Relaxed structures: Pt10GaAlP2

One point defect at a time was put into Pt10GaAlP2: P vacancy; Pt vacancy (site 2 of 4); Al-on-Pt antisite (site 4 of 4). The perfect cell has 28 atoms. Its lattice was held, and the atoms relaxed.

A neutral P vacancy in Pt10GaAlP2 (Pmmm), 28-atom cell, relaxed in PBEsol (VASP):
{"group": "Fmm2", "cell": {"a": 7.795, "b": 13.644, "c": 15.603}, "sites": [["Al", "8b", 0.25, 0.25, 0.2483], ["Ga", "8b", 0.25, 0.25, 0.0022], ["P", "4a", 0, 0, 0.3709], ["P", "4a", 0, 0, 0.6244], ["P", "4a", 0, 0, 0.8805], ["Pt", "8c", 0, 0.1031, 0.247], ["Pt", "8c", 0, 0.1045, 0.0031], ["Pt", "8c", 0, 0.1047, 0.7505], ["Pt", "8c", 0, 0.106, 0.4992], ["Pt", "8c", 0, 0.2486, 0.1276], ["Pt", "8c", 0, 0.2499, 0.3725], ["Pt", "16e", 0.2478, 0.1034, 0.1252], ["Pt", "16e", 0.25, 0.1057, 0.8744]]}

A neutral Pt vacancy (site 2 of 4) in Pt10GaAlP2 (Pmmm), 28-atom cell, relaxed in PBEsol (VASP):
{"group": "Fmm2", "cell": {"a": 7.795, "b": 15.603, "c": 13.644}, "sites": [["Al", "8d", 0.2454, 0, 0.9967], ["Ga", "8b", 0.25, 0.25, 0.0008], ["P", "8c", 0, 0.123, 0.7526], ["P", "8c", 0, 0.1268, 0.2505], ["Pt", "4a", 0, 0, 0.1445], ["Pt", "4a", 0, 0, 0.3533], ["Pt", "4a", 0, 0, 0.6484], ["Pt", "8c", 0, 0.1192, 0.9975], ["Pt", "8c", 0, 0.121, 0.4996], ["Pt", "8c", 0, 0.2474, 0.6464], ["Pt", "8c", 0, 0.2493, 0.3594], ["Pt", "16e", 0.2419, 0.1207, 0.8545], ["Pt", "16e", 0.2477, 0.1238, 0.1434]]}

A neutral Al-on-Pt antisite (site 4 of 4) in Pt10GaAlP2 (Pmmm), 28-atom cell, relaxed in PBEsol (VASP):
{"group": "Fmm2", "cell": {"a": 7.795, "b": 15.603, "c": 13.644}, "sites": [["Al", "4a", 0, 0, 0.6091], ["Al", "8b", 0.25, 0.25, 0.2481], ["Ga", "8d", 0.238, 0, 0.2583], ["P", "8c", 0, 0.1279, 0.0015], ["P", "8c", 0, 0.1348, 0.4954], ["Pt", "4a", 0, 0, 0.1023], ["Pt", "4a", 0, 0, 0.4091], ["Pt", "4a", 0, 0, 0.9017], ["Pt", "8c", 0, 0.1132, 0.7465], ["Pt", "8c", 0, 0.1208, 0.2488], ["Pt", "8c", 0, 0.2486, 0.8862], ["Pt", "8c", 0, 0.2487, 0.1119], ["Pt", "16e", 0.2415, 0.1212, 0.6027], ["Pt", "16e", 0.2483, 0.1256, 0.8934]]}
